Computed properties of RbSnAs (P63mc)

RbSnAs was built from KSnAs (P63mc) by replacing K by Rb.

Method
Structure relaxed by PBEsol in the program VASP. Also run on that structure: G0W0@PBE (VASP). Relaxed separately: the machine-learned potential PET-MAD-S 1.6.

Computing times, on virtual CPUs of a shared Intel Xeon server
Method | k-points | One run
PBEsol (VASP) | 8×8×2 | not given
r2SCAN+D3(BJ) (GPAW) | 8×8×2 | 3.2 min on 2 CPUs
PBE0@PBE (GPAW) | 4×4×1 | 35 s on 2 CPUs
G0W0@PBE (VASP) | 4×4×1 | not given
PET-MAD-S 1.6 | n/a | under 1 s on 1 CPU
One run is the wall time to compute the 6-atom cell from scratch, at fixed geometry with those k-points, plus any analysis of its bands, orbitals and charges, which differs between methods.

The G0W0@PBE k-mesh misses a band edge, which was reached by a step of 0.14 eV along the PBEsol bands. For the thermal conductivity, force constants were fitted to randomly displaced supercells, with k-meshes of their own, for the phonons' Boltzmann equation with three-phonon, four-phonon and isotope scattering. The crystal is perfect, ordered and at its 0 K volume, and conduction by electrons is left out. With PBEsol, half of 51 measured crystals came within a fifth and nine in ten within a factor of 1.7, not counting the softest and most anharmonic, for which no value is given. Heat that tunnels between modes is added, by Wigner's formula. A learned potential lacks long-range dipole forces, and is typically 10 to 25% from DFT. A review of the runs doubts the band gap from PBE0@PBE (GPAW) and G0W0@PBE (VASP), as the step to a band edge, which was taken from another method's bands, may not hold here.

Structure
The crystal is hexagonal (P63mc). Its primitive cell in POSCAR format:
RbSnAs
1.0
4.1506 0 0
-2.0753 3.5945 0
0 0 13.2001
Rb As Sn
2 2 2
Direct
0.3333 0.6667 0.995
0.6667 0.3333 0.495
0.3333 0.6667 0.6754
0.6667 0.3333 0.1754
0 0 0.2747
0 0 0.7747

Properties
Property | PBEsol | G0W0@PBE | PET-MAD-S 1.6
Band gap (eV) | 0.33 | 0.42 | n/a
Formation energy (eV/atom) | −0.379 | n/a | −0.489
Volume per atom (Å³) | 32.82 | n/a | 33.48
Mean lattice thermal conductivity at 300 K (W/(m K)) | 1.97 | n/a | 2.24

In PBEsol the gap is indirect; the valence edge is mainly As p. The hybrid PBE0@PBE in the program GPAW disagrees on the band gap, giving 0.96 eV.

Stability
At 0 K, PBEsol finds no imaginary vibration at the zone centre.